Relaxed structures: ScAl3O6

One point defect at a time was put into ScAl3O6: Al vacancy (site 2 of 3); Al vacancy (site 3 of 3). The perfect cell has 40 atoms. Its lattice was held, and the atoms relaxed.

A neutral Al vacancy (site 2 of 3) in ScAl3O6 (R3), 40-atom cell, spin-polarized, relaxed in PBEsol (VASP):
{"group": "R3", "cell": {"a": 9.842, "c": 13.223}, "sites": [["Al", "3a", 0, 0, 0.1516], ["Al", "3a", 0, 0, 0.6565], ["Al", "9b", 0.1669, 0.833, 0.185], ["Al", "9b", 0.1674, 0.3365, 0.98], ["Al", "9b", 0.1679, 0.3383, 0.4858], ["O", "9b", 0.0109, 0.8404, 0.5785], ["O", "9b", 0.0121, 0.3404, 0.5771], ["O", "9b", 0.0318, 0.1781, 0.0818], ["O", "9b", 0.0344, 0.6794, 0.0855], ["O", "9b", 0.1373, 0.6774, 0.5807], ["O", "9b", 0.1472, 0.469, 0.0842], ["O", "9b", 0.156, 0.1537, 0.2459], ["O", "9b", 0.1659, 0.0273, 0.7399], ["Sc", "3a", 0, 0, 0.3662], ["Sc", "9b", 0.1642, 0.8307, 0.7004]]}

A neutral Al vacancy (site 3 of 3) in ScAl3O6 (R3), 40-atom cell, spin-polarized, relaxed in PBEsol (VASP):
{"group": "R3", "cell": {"a": 9.842, "c": 13.223}, "sites": [["Al", "3a", 0, 0, 0.6458], ["Al", "3a", 0, 0, 0.8512], ["Al", "9b", 0.0012, 0.4969, 0.1529], ["Al", "9b", 0.0042, 0.5015, 0.6427], ["Al", "9b", 0.1627, 0.8283, 0.1851], ["O", "9b", 0.0092, 0.3353, 0.5774], ["O", "9b", 0.0152, 0.8406, 0.5801], ["O", "9b", 0.0264, 0.673, 0.0874], ["O", "9b", 0.0389, 0.2036, 0.0812], ["O", "9b", 0.153, 0.4733, 0.0832], ["O", "9b", 0.1545, 0.018, 0.7513], ["O", "9b", 0.1605, 0.6693, 0.9171], ["O", "9b", 0.1682, 0.6779, 0.5817], ["Sc", "3a", 0, 0, 0.334], ["Sc", "9b", 0.0003, 0.5023, 0.3656]]}
